Relaxed structures: MgAgCl3

One point defect at a time was put into MgAgCl3: Cl vacancy (next to 3 Mg); Ag vacancy. The perfect cell has 40 atoms. Its lattice was held, and the atoms relaxed.

MgAgCl3 (P21/m), relaxed in r2SCAN:
{"group": "P2_1/m", "cell": {"a": 7.035, "b": 3.732, "c": 8.943, "beta": 97.78}, "sites": [["Ag", "2e", 0.1944, 0.75, 0.4148], ["Cl", "2e", 0.0621, 0.75, 0.6829], ["Cl", "2e", 0.2946, 0.25, 0.0061], ["Cl", "2e", 0.4805, 0.25, 0.6732], ["Mg", "2e", 0.38, 0.75, 0.837]]}

A neutral Cl vacancy (next to 3 Mg) in MgAgCl3 (P21/m), 40-atom cell, relaxed in PBEsol:
39
Lattice="-7.0623 7.4235 -0.0473 -7.0623 -7.4235 -0.0473 6.0281 0 8.9061" pbc="T T T"
Cl -9.098 -4.64 -0.054
Cl -9.147 -0.937 0.052
Cl -2.084 -0.919 0.099
Mg -10.003 -2.848 1.431
Mg -2.941 0.992 1.478
Mg -10.218 0.711 1.634
Mg -3.155 -2.567 1.681
Cl -7.971 1.099 2.39
Cl -7.971 4.468 2.39
Cl -7.891 -2.716 2.749
Cl -3.9 -4.64 2.834
Cl -0.829 0.86 2.797
Cl -3.832 2.784 2.937
Cl -4.081 -0.767 2.967
Cl -4.081 6.334 2.967
Ag -6.301 -4.64 3.464
Ag -6.226 2.784 3.533
Ag -6.524 -0.604 3.746
Ag 0.538 -1.252 3.794
Ag -8.908 0.507 4.85
Ag -1.846 -2.363 4.897
Ag -1.687 0.673 5.244
Ag -1.687 4.895 5.244
Cl -7.442 2.784 5.774
Cl -4.116 -2.763 5.94
Cl 2.947 0.907 5.988
Cl -0.139 2.784 5.967
Cl -4.055 0.982 6.067
Cl -4.055 4.585 6.067
Cl -7.152 -0.829 6.304
Cl -0.089 -1.027 6.352
Mg -5.429 2.784 7.063
Mg -4.988 -0.952 7.388
Mg 2.074 -0.904 7.435
Mg 1.958 2.784 7.354
Cl -5.872 1.055 8.824
Cl 1.19 -2.91 8.871
Cl 1.107 0.959 8.871
Cl 1.107 4.608 8.871

A neutral Ag vacancy in MgAgCl3 (P21/m), 40-atom cell, spin-polarized, relaxed in PBEsol:
39
Lattice="-7.0623 7.4235 -0.0473 -7.0623 -7.4235 -0.0473 6.0281 0 8.9061" pbc="T T T"
Cl -9.183 -4.64 0.004
Cl -9.122 -0.913 0.036
Cl -9.105 2.784 -0.028
Cl -2.06 -0.943 0.083
Mg -10.097 -2.774 1.452
Mg -3.028 -2.846 1.506
Mg -3.035 0.918 1.499
Mg -10.091 0.99 1.459
Cl -3.924 -4.64 2.837
Cl -4.03 -0.951 2.848
Cl -11.093 -0.905 2.801
Cl -4.077 2.784 2.834
Cl -8.155 -2.942 2.924
Cl -0.945 -2.674 2.928
Ag -6.444 -1.219 2.925
Cl -8.007 0.818 2.881
Ag 0.618 -0.636 2.972
Cl -1.093 1.086 2.971
Ag -6.494 2.784 3.142
Ag -1.646 0.869 5.538
Ag -1.646 4.698 5.538
Ag -1.69 -2.696 5.61
Ag -8.752 0.84 5.563
Cl -6.995 -0.927 5.816
Cl 0.067 -0.929 5.863
Cl -7.117 2.784 5.871
Cl -4.095 -2.795 6.003
Cl -4.072 0.927 5.976
Cl 2.967 0.939 6.05
Cl -4.072 4.641 5.976
Cl -0.203 2.784 6.251
Mg -5.054 2.784 7.341
Mg -5.028 -0.921 7.371
Mg 2.034 -0.935 7.419
Mg 1.95 2.784 7.429
Cl 1.052 -2.787 8.8
Cl -6.01 0.931 8.753
Cl 1.041 0.88 8.851
Cl 1.041 4.688 8.851

A neutral Ag vacancy in MgAgCl3 (P21/m), 40-atom cell, spin-polarized, relaxed in r2SCAN:
39
Lattice="-7.0344 7.4632 0.0479 -7.0344 -7.4632 0.0479 5.8847 0 8.8206" pbc="T T T"
Cl -2.048 -0.938 0.022
Cl -4.949 -2.806 0.073
Cl -9.083 -0.928 0.07
Cl -11.983 0.94 0.12
Cl -4.97 0.886 0.101
Cl -4.97 4.712 0.101
Mg -9.925 -2.796 1.547
Mg -2.873 -2.846 1.513
Mg -2.891 0.93 1.499
Mg -9.907 0.98 1.56
Cl -0.73 -2.702 2.82
Cl -7.765 0.836 2.868
Cl -0.893 1.115 2.911
Cl -3.851 2.799 2.909
Cl -3.661 -4.664 2.962
Cl -7.927 -2.981 2.959
Cl -3.77 -0.951 2.969
Cl -10.804 -0.914 3.017
Ag -6.228 -1.221 3.306
Ag 0.806 -0.645 3.258
Ag -6.248 2.799 3.609
Ag -2.048 -2.833 5.235
Ag -9.082 0.967 5.283
Ag -1.883 0.915 5.372
Ag -1.883 4.682 5.372
Cl -4.446 -2.805 6.01
Cl -0.3 -0.991 5.986
Cl -7.334 -0.875 6.034
Cl -4.348 0.936 6.01
Cl 2.588 0.939 5.963
Cl -4.348 4.662 6.01
Cl -7.347 2.799 6.073
Cl -0.508 2.799 6.367
Mg -5.272 -0.923 7.448
Mg 1.762 -0.942 7.4
Mg -5.256 2.799 7.445
Mg 1.707 2.799 7.412
Cl -3.246 -4.664 8.85
Cl -3.177 2.799 8.855
